Crystal record: Sn2CGe (P63mc)

Sn2CGe was built from Si2CGe (P63mc; itself made from SiC by substitution) by replacing Si by Sn.

Method
PBE: plane-wave DFT (GPAW), gave the structure
PET-OMat-S: machine-learned potential, relaxed for itself

Computing times, on virtual CPUs of a shared server
Method | k-points | One run
PBE (GPAW) | 11×11×3 | 2.1 min on 2 CPUs
LAK (VASP) | 11×11×3 | not given
PET-OMat-S | n/a | under 1 s on 1 CPU
One run is the wall time to compute the 8-atom cell from scratch, at fixed geometry with those k-points, plus any analysis of its bands, orbitals and charges, which differs between methods.

The density of states is a broadened average over interpolated bands, and can be 20% or more from the value at the Fermi level itself. The formation energy's elemental references include diamond-cubic C.

Structure
Hexagonal, P63mc (No. 186), with a = 3.952 Å, c = 13.378 Å
C 2b (1/3, 2/3, 0.2499)
Sn 2b (1/3, 2/3, 0.4167), 2a (0, 0, 0.2046)
Ge 2a (0, 0, 0.0048)

Properties
Method | Formation energy (eV/atom) | Volume per atom (Å³) | Bulk modulus (GPa) | Density of states at E_F (states/eV per atom)
PBE | 0.649 | 22.62 | n/a | 0.21
PET-OMat-S | 0.640 | 22.81 | 62 | n/a

It has no band gap in PBE, and the states at the Fermi level are mainly Sn p, Sn s and Ge p.

Stability
At 0 K, PET-OMat-S finds no imaginary vibration in a supercell of 32 atoms. In PBE it is unstable against its elements.